Relaxed structures: Fe

In pure Fe, every Fe atom was replaced by Co, Ni or Ru. Each began in the structure of Fe, and the atoms and the lattice relaxed within its symmetry.

Fe (Pm-3n), spin-polarized, relaxed in r2SCAN (our DFT code):
{"group": "Pm-3n", "cell": {"a": 4.578}, "sites": [["Fe", "2a", 0, 0, 0], ["Fe", "6c", 0, 0.5, 0.25]]}

Fe (Pm-3n), spin-polarized, relaxed in PBEsol (our DFT code):
{"group": "Pm-3n", "cell": {"a": 4.438}, "sites": [["Fe", "2a", 0, 0, 0], ["Fe", "6c", 0, 0.5, 0.25]]}

Fe (Pm-3n), spin-polarized, relaxed in LDA (VASP):
{"group": "Pm-3n", "cell": {"a": 4.374}, "sites": [["Fe", "2a", 0, 0, 0], ["Fe", "6c", 0, 0.5, 0.25]]}

Fe (Pm-3n), spin-polarized, relaxed in r2SCAN-L (VASP):
{"group": "Pm-3n", "cell": {"a": 4.553}, "sites": [["Fe", "2a", 0, 0, 0], ["Fe", "6c", 0, 0.5, 0.25]]}

Fe (Pm-3n), spin-polarized, relaxed in HSE06 (our DFT code):
{"group": "Pm-3n", "cell": {"a": 4.67}, "sites": [["Fe", "2a", 0, 0, 0], ["Fe", "6c", 0, 0.5, 0.25]]}

Co (Pm-3n), spin-polarized, relaxed in r2SCAN (our DFT code):
{"group": "Pm-3n", "cell": {"a": 4.437}, "sites": [["Co", "2a", 0, 0, 0], ["Co", "6c", 0, 0.5, 0.25]]}

Co (Pm-3n), spin-polarized, relaxed in PBEsol (our DFT code):
{"group": "Pm-3n", "cell": {"a": 4.397}, "sites": [["Co", "2a", 0, 0, 0], ["Co", "6c", 0, 0.5, 0.25]]}

Co (Pm-3n), spin-polarized, relaxed in LDA (VASP):
{"group": "Pm-3n", "cell": {"a": 4.342}, "sites": [["Co", "2a", 0, 0, 0], ["Co", "6c", 0, 0.5, 0.25]]}

Co (Pm-3n), spin-polarized, relaxed in r2SCAN-L (VASP):
{"group": "Pm-3n", "cell": {"a": 4.433}, "sites": [["Co", "2a", 0, 0, 0], ["Co", "6c", 0, 0.5, 0.25]]}

Co (Pm-3n), spin-polarized, relaxed in HSE06 (our DFT code):
{"group": "Pm-3n", "cell": {"a": 4.552}, "sites": [["Co", "2a", 0, 0, 0], ["Co", "6c", 0, 0.5, 0.25]]}

Ni (Pm-3n), spin-polarized, unstable to distortion according to a learned potential, relaxed in r2SCAN (our DFT code):
{"group": "Pm-3n", "cell": {"a": 4.413}, "sites": [["Ni", "2a", 0, 0, 0], ["Ni", "6c", 0, 0.5, 0.25]]}

Ni (Pm-3n), spin-polarized, unstable to distortion according to a learned potential, relaxed in PBEsol (our DFT code):
{"group": "Pm-3n", "cell": {"a": 4.397}, "sites": [["Ni", "2a", 0, 0, 0], ["Ni", "6c", 0, 0.5, 0.25]]}

Ni (Pm-3n), spin-polarized, unstable to distortion according to a learned potential, relaxed in LDA (VASP):
{"group": "Pm-3n", "cell": {"a": 4.348}, "sites": [["Ni", "2a", 0, 0, 0], ["Ni", "6c", 0, 0.5, 0.25]]}

Ni (Pm-3n), spin-polarized, unstable to distortion according to a learned potential, relaxed in r2SCAN-L (VASP):
{"group": "Pm-3n", "cell": {"a": 4.438}, "sites": [["Ni", "2a", 0, 0, 0], ["Ni", "6c", 0, 0.5, 0.25]]}

Ni (Pm-3n), spin-polarized, unstable to distortion according to a learned potential, relaxed in HSE06 (our DFT code) (doubtful):
{"group": "Pm-3n", "cell": {"a": 4.518}, "sites": [["Ni", "2a", 0, 0, 0], ["Ni", "6c", 0, 0.5, 0.25]]}

Ru (Pm-3n), unstable to distortion according to a learned potential, relaxed in r2SCAN (our DFT code):
{"group": "Pm-3n", "cell": {"a": 4.81}, "sites": [["Ru", "2a", 0, 0, 0], ["Ru", "6c", 0, 0.5, 0.25]]}

Ru (Pm-3n), unstable to distortion according to a learned potential, relaxed in PBEsol (our DFT code):
{"group": "Pm-3n", "cell": {"a": 4.789}, "sites": [["Ru", "2a", 0, 0, 0], ["Ru", "6c", 0, 0.5, 0.25]]}

Ru (Pm-3n), unstable to distortion according to a learned potential, relaxed in LDA (VASP):
{"group": "Pm-3n", "cell": {"a": 4.765}, "sites": [["Ru", "2a", 0, 0, 0], ["Ru", "6c", 0, 0.5, 0.25]]}

Ru (Pm-3n), unstable to distortion according to a learned potential, relaxed in r2SCAN-L (VASP):
{"group": "Pm-3n", "cell": {"a": 4.843}, "sites": [["Ru", "2a", 0, 0, 0], ["Ru", "6c", 0, 0.5, 0.25]]}

Ru (Pm-3n), unstable to distortion according to a learned potential, relaxed in HSE06 (our DFT code):
{"group": "Pm-3n", "cell": {"a": 4.779}, "sites": [["Ru", "2a", 0, 0, 0], ["Ru", "6c", 0, 0.5, 0.25]]}
